Relaxed structures: TaWS3Se

In TaWS3Se, every Ta atom was replaced by V, Nb, Mo or Re. Each began in the structure of TaWS3Se, and the atoms and the lattice relaxed within its symmetry.

VWS3Se (P3m1), spin-polarized, relaxed in PBE+D3(BJ):
{"group": "P3m1", "cell": {"a": 3.177, "c": 12.103}, "sites": [["S", "1a", 0, 0, 0.3788], ["S", "1c", "2/3", "1/3", 0.6163], ["S", "1c", "2/3", "1/3", 0.8751], ["Se", "1a", 0, 0, 0.1233], ["V", "1c", "2/3", "1/3", 0.261], ["W", "1a", 0, 0, 0.7456]]}

VWS3Se (P3m1), held on the lattice of TaWS3Se, spin-polarized, relaxed in PBE+D3(BJ):
{"group": "P3m1", "cell": {"a": 3.256, "c": 12.236}, "sites": [["S", "1a", 0, 0, 0.3759], ["S", "1c", "2/3", "1/3", 0.6198], ["S", "1c", "2/3", "1/3", 0.8717], ["Se", "1a", 0, 0, 0.1261], ["V", "1c", "2/3", "1/3", 0.2609], ["W", "1a", 0, 0, 0.7456]]}
